AuGaSe2 (P-3m1)

This crystal was built from AuAlTe2 (P-3m1; itself made from NiTe by substitution) by replacing Al by Ga, then replacing Te by Se.

How was it computed?
VASP relaxed the cell in r2SCAN, with PBE PAW potentials (Ga_d, Se, Au), a 450 eV cutoff, Gaussian smearing of 0.1 eV. A copy was also relaxed with PBEsol (GPAW) and the machine-learned potential PET-OMat-S.

Computing times, on virtual CPUs of a shared Intel Xeon server
Method | k-points | One run
r2SCAN (VASP) | 11×11×5 | not given
r2SCAN (GPAW) | 11×11×5 | 64 s on 6 CPUs
PBEsol (GPAW) | 11×11×5 | 46 s on 2 CPUs
r2SCAN+SOC (VASP) | 11×11×5 | not given
PET-OMat-S | n/a | under 1 s on 1 CPU
One run is the wall time to compute the 4-atom cell from scratch, at fixed geometry with those k-points, plus any analysis of its bands, orbitals and charges, which differs between methods.

A machine-learned potential finds that this structure, once disturbed, distorts and gains at least 246 meV per atom. The Fermi velocity is from interpolated bands, which at times puts it 10 to 20% too low. The density of states is a broadened average over interpolated bands, and can be 20% or more from the value at the Fermi level itself.

Where are the atoms?
data_AuGaSe2
_symmetry_space_group_name_H-M 'P-3m1'
_symmetry_Int_Tables_number 164
_cell_length_a 3.757
_cell_length_b 3.757
_cell_length_c 6.684
_cell_angle_alpha 90
_cell_angle_beta 90
_cell_angle_gamma 120
loop_
_atom_site_label
_atom_site_fract_x
_atom_site_fract_y
_atom_site_fract_z
Ga1 0 0 0
Se1 0.3333 0.6667 0.2323
Au1 0 0 0.5

What does the calculation predict?
Property | Method and value
Formation energy (eV/atom) | r2SCAN gives −0.117, PBEsol gives −0.131, PET-OMat-S gives −0.094
Volume per atom (Å³) | r2SCAN gives 20.43, PBEsol gives 20.03, PET-OMat-S gives 21.08
Density of states at E_F (states/eV per atom) | r2SCAN gives 0.33, PBEsol gives 0.37
Mean Fermi velocity (10⁵ m/s) | r2SCAN gives 5.3, PBEsol gives 6.1

It has no band gap in r2SCAN, and the states at the Fermi level are mainly Se p and Au d.

What is known of its stability?
At 0 K, PET-OMat-S finds it unstable against strain.